Crystal record: Zn2AlInP2S2 (R3m)

This crystal was built from ZnGaPS (R3m) by replacing Ga by In, then making a 1 + 1 superlattice of In and Al (0001) planes (on the ordered crystal's own axes).

VASP relaxed the cell in PBEsol, with PBE PAW potentials (Al, P, S, Zn, In_d), a 450 eV cutoff, Gaussian smearing of 0.02 eV. That geometry also served for SCAN (VASP). A copy was also relaxed with the machine-learned potential SevenNet-l3i5.

Computing times, on virtual CPUs of a shared server
Method | k-points | One run
PBEsol (VASP) | 7×7×7 | 2.9 min on 1 CPU
SCAN (VASP) | 7×7×7 | 5.9 min on 8 CPUs
SevenNet-l3i5 | n/a | under 1 s on 1 CPU
One run is the wall time to compute the 8-atom cell from scratch, at fixed geometry with those k-points, plus any analysis of its bands, orbitals and charges, which differs between methods.

The formation energy's elemental references include orthorhombic P and the S8 molecule.

The crystal is trigonal (R3m). Its primitive cell in JSON:
{"lattice_angstrom": [[1.9596, -3.3942, 0.0], [-3.9193, 0.0, 0.0], [-1.9596, 1.1314, -12.7237]], "species": ["P", "P", "S", "S", "Zn", "Zn", "Al", "In"], "fractional": [[0.5646, 0.4354, 0.6937], [0.0584, 0.9416, 0.1751], [0.3104, 0.6896, 0.9313], [0.8159, 0.1841, 0.4477], [0.5034, 0.4966, 0.5102], [0.9977, 0.0023, 0.993], [0.2498, 0.7502, 0.7493], [0.7499, 0.2501, 0.2497]]}

Property | Method and value
Band gap (eV) | PBEsol gives 0.92, SCAN gives 1.43
Formation energy (eV/atom) | PBEsol gives −0.562, SevenNet-l3i5 gives −0.591
Volume per atom (Å³) | PBEsol gives 21.16, SevenNet-l3i5 gives 22.08
Bulk modulus (GPa) | SevenNet-l3i5 gives 64
Harmonic-mean electron mass (m_e) | PBEsol gives 0.154

In PBEsol the gap is direct in this ordered cell; the valence edge is mainly P p; the conduction edge is mainly Zn s and S s.

At 0 K, SevenNet-l3i5 finds no imaginary vibration in a supercell of 32 atoms.